Crystal record: RuNiCu (P4mm)

This crystal was modelled from CoNiCu (P4mm; itself made from Cu by substitution) by replacing Co by Ru.

We optimised the atoms and lattice with plane-wave r2SCAN in our DFT code, keeping the symmetry. We then ran PBEsol+SOC (VASP) on the result. For comparison we relaxed it with the hybrid HSE06 (our DFT code) and PBEsol (our DFT code).

Computing times, on virtual CPUs of a shared AMD EPYC server
Method | k-points | One run
r2SCAN (our DFT code) | 16×16×4 | 3.1 min on 1 CPU
PBEsol (our DFT code) | 16×16×4 | 1.9 min on 1 CPU
PBEsol+SOC (VASP) | 16×16×4 | not given
r2SCAN (our DFT code, second run) | 16×16×4 | 2.2 min on 1 CPU
HSE06 (our DFT code) | 13×13×3 | 86 s on 12 CPUs
HISS (our DFT code) | 13×13×3 | 96 s on 12 CPUs
PBEsol+DMFT (w2dynamics) | 20×20×6 | not given
One run is the wall time to compute the 6-atom cell from scratch, at fixed geometry with those k-points, plus any analysis of its bands, orbitals and charges, which differs between methods. DMFT's k-points and times are for primitive cells, which can have fewer atoms, and one run covers its bands and all the iterations of its loop.

r2SCAN tends to overstate a metal's moments. HSE06 tends to make a metal's bands too wide and its moments too large, so a GGA is often nearer to measurement. The density of states is a broadened average over interpolated bands, and can be 20% or more from the value at the Fermi level itself. The spins were started parallel, and another order may lie lower.

The crystal is tetragonal (P4mm). Its primitive cell in extended XYZ format, in Å:
6
Lattice="2.562 0 0 0 2.562 0 0 0 11.0037" pbc="T T T"
Ru 1.281 1.281 2.007
Ru 1.281 1.281 9.091
Ni 0 0 3.778
Ni 1.281 1.281 5.436
Cu 0 0 0.047
Cu 0 0 7.151

Property | r2SCAN | HSE06 | PBEsol | PBEsol+SOC
Formation energy (eV/atom) | 0.231 | n/a | 0.225 | n/a
Spin moment per atom (μB) | 0.40 | 0.91 | 0.07 | 0.07
Volume per atom (Å³) | 12.04 | n/a | 11.80 | n/a
Bulk modulus (GPa) | n/a | n/a | 237 | n/a
Density of states at E_F (states/eV per atom) | 0.94 | 0.36 | 1.19 | 1.24
Shear modulus (GPa) | n/a | n/a | 88 | n/a

It has no band gap in r2SCAN, and the states at the Fermi level are mainly Ru d and Ni d. It has none in HSE06 or HISS either. The machine-learned potential SevenNet-0 disagrees on the shear modulus, giving 41 GPa. Dynamical mean-field theory (PBEsol+DMFT in w2dynamics; U = 9.4 eV and J = 0.98 eV on Cu d; U = 8.5 eV and J = 0.93 eV on Ni d; U = 4.7 eV and J = 0.62 eV on Ru d) describes the paramagnet at 600 K. Such results depend on U and J. The paramagnet is a Fermi liquid. It has a mass enhancement of 1.6 and no large unscreened d moment.

At 0 K, r2SCAN finds no imaginary vibration at the zone centre. In r2SCAN it is unstable against its elements.